Relaxed structures: CuInS2

Films of CuInS2 with (110) faces were cut to different thicknesses. Each has the bulk's composition, and bare surfaces. The in-plane lattice was held at the bulk's, and all atoms relaxed.

The (110) surface of CuInS2 (I-42d), 9.9 Å film, relaxed in PBE (Quantum ESPRESSO):
20
Lattice="6.8516 -0.0064 0 -2.3218 6.4462 0 0 0 21.1175" pbc="T T F"
S 3.265 2.239 6.403
S -1.095 5.67 6.54
In 5.297 3.297 7.093
Cu 3.189 0.161 7.161
Cu 2.457 3.103 8.365
S 2.279 5.457 8.493
In 0.068 0.008 8.61
S 0.162 2.505 8.707
S 3.516 2.461 10.4
Cu -1.109 3.186 10.559
In 1.174 6.394 10.559
S -1.185 5.525 10.717
S -0.038 2.221 12.41
In 2.28 3.153 12.507
S 2.429 5.67 12.624
Cu -2.147 6.305 12.753
Cu 3.192 0.164 13.956
In 5.482 3.559 14.025
S 3.41 2.327 14.577
S -1.06 5.837 14.715
